Crystal record: FePTe3 (R-3)

The starting structure is that of MnPSe3 (R-3), with Mn replaced by Fe and Se replaced by Te.

The geometry is from rev-vdW-DF2 (VASP, 450 eV cutoff) under symmetry constraints.

Computing times, on virtual CPUs of a shared server
Method | k-points | One run
rev-vdW-DF2 (VASP) | 4×4×4 | 2.3 min on 2 CPUs
r2SCAN+rVV10 (VASP) | 4×4×4 | 4.8 min on 1 CPU
HSE06 (VASP) | 3×3×3 | 30 min on 8 CPUs
One run is the wall time to compute the 10-atom cell from scratch, at fixed geometry with those k-points, plus any analysis of its bands, orbitals and charges, which differs between methods.

The properties listed below are for a state with no moment on Fe. The formation energy's elemental references include orthorhombic P.

The crystal is trigonal (R-3). Its primitive cell in extended XYZ format, in Å:
10
Lattice="3.4221 1.9758 5.7127 -3.4221 1.9758 5.7127 0 -3.9516 5.7127" pbc="T T T"
P 0 0 9.649
P 0 0 7.489
Fe 0 0 14.305
Fe 0 0 2.833
Te -1.316 2.291 7.133
Te -1.326 -2.285 7.133
Te 2.642 -0.006 7.133
Te 1.316 -2.291 10.005
Te 1.326 2.285 10.005
Te -2.642 0.006 10.005

Fe has 6 Te at 2.56 to 2.57 Å.

Method | Formation energy (eV/atom) | Volume per atom (Å³)
rev-vdW-DF2 | −0.036 | 23.18

It has no band gap in rev-vdW-DF2.